Relaxed structures: NiCrO4

Sheets with different numbers of (100) layers were taken from layered NiCrO4, stacked as in the bulk. Indices refer to the conventional cell of the ordered crystal (C2/m). On the hexagonal axes of the simpler crystal in which Cr and Ni aren't told apart, (100) is of the type {0001}. Each sheet stands free in vacuum, and its atoms and in-plane lattice relaxed.

A sheet of NiCrO4 (C2/m), 1 layer, spin-polarized, relaxed in PBE+D3(BJ) (VASP):
6
Lattice="4.9375 0 0 0 2.8539 0 0 0 14.9008" pbc="T T F"
O 3.278 0 6.497
O 0.827 1.427 6.496
Cr 0 0 7.45
Ni 2.469 1.427 7.45
O 1.659 0 8.404
O 4.11 1.427 8.404

A sheet of NiCrO4 (C2/m), 2 layers, spin-polarized, relaxed in PBE+D3(BJ) (VASP):
12
Lattice="4.9368 0 0 0 2.8551 0 0 0 19.3531" pbc="T T F"
O 3.275 0 6.467
O 0.821 1.428 6.466
Cr 4.934 0 7.425
Ni 2.464 1.428 7.418
O 1.656 0 8.369
O 4.103 1.428 8.373
O 4.925 0 10.98
O 2.436 1.428 10.984
Ni 1.628 0 11.935
Cr 4.095 1.428 11.929
O 3.271 0 12.887
O 0.817 1.428 12.887
